Relaxed structures: GaAl5P6

One point defect at a time was put into GaAl5P6: Ga-on-Al antisite (site 1 of 5); Ga-on-P antisite (site 1 of 6); P vacancy (site 5 of 6). The perfect cell has 36 atoms. Its lattice was held, and the atoms relaxed.

A neutral Ga-on-Al antisite (site 1 of 5) in GaAl5P6 (Cm), 36-atom cell, relaxed in PBE (VASP):
36
Lattice="-2.5065 0 8.9254 7.2142 -5.8336 -0.0043 7.2142 5.8336 -0.0043" pbc="T T T"
P 10.375 -1.945 0.86
P 3.16 0.001 0.865
P 10.374 1.944 0.861
P 7.03 -3.889 1.362
P 7.03 0 1.362
P 7.031 3.889 1.365
Al 8.26 -1.945 1.976
Al 1.045 0 1.98
Al 8.259 1.944 1.976
Al 4.915 -3.889 2.477
Al 4.915 0 2.477
Al 4.915 3.889 2.476
P 4.727 -1.945 3.837
P 11.941 0 3.832
P 4.727 1.945 3.837
P 8.607 -1.945 4.33
P 1.393 0 4.334
P 8.607 1.945 4.33
Al 2.615 -1.945 4.958
Al 9.83 -0.001 4.954
Al 2.616 1.945 4.958
Ga 6.489 -1.945 5.447
Ga 6.489 1.943 5.446
Ga -0.726 0.001 5.45
P 6.298 -3.889 6.819
P 6.298 0 6.819
P 6.308 3.889 6.814
P 2.955 -1.945 7.313
P 10.167 0.003 7.308
P 2.953 1.942 7.312
Al 4.182 -3.89 7.931
Al 4.182 0.001 7.931
Ga 4.189 3.889 7.926
Al 0.842 -1.945 8.43
Al 8.054 -0.001 8.423
Al 0.84 1.945 8.428

A neutral P vacancy (site 5 of 6) in GaAl5P6 (Cm), 36-atom cell, spin-polarized, relaxed in PBE (VASP):
35
Lattice="-2.5065 0 8.9254 7.2142 -5.8336 -0.0043 7.2142 5.8336 -0.0043" pbc="T T T"
P 10.36 -1.923 0.855
P 3.158 0 0.878
P 10.36 1.923 0.855
P 6.978 -3.927 1.407
P 7.019 0 1.37
P 6.978 3.927 1.407
Al 8.233 -1.958 1.975
Al 1.06 0 2.009
Al 8.233 1.958 1.975
Al 4.842 -4.01 2.536
Al 4.91 0 2.487
Al 4.842 4.01 2.536
P 4.742 -1.994 3.848
P 4.742 1.994 3.848
P 8.674 -1.927 4.313
P 8.674 1.927 4.313
P 1.366 0 4.357
Al 10.009 0 4.821
Al 2.622 -1.928 4.968
Al 2.622 1.928 4.968
Ga -0.9 0 5.346
Ga 6.524 -1.946 5.455
Ga 6.524 1.946 5.455
P 6.302 -3.89 6.823
P 6.299 0 6.804
P 6.302 3.89 6.823
P 10.219 0 7.225
P 2.96 -1.947 7.325
P 2.96 1.947 7.325
Al 4.191 -3.89 7.947
Al 4.183 0 7.935
Al 4.191 3.89 7.947
Al 0.847 -1.936 8.432
Al 8.077 0 8.371
Al 0.847 1.936 8.432
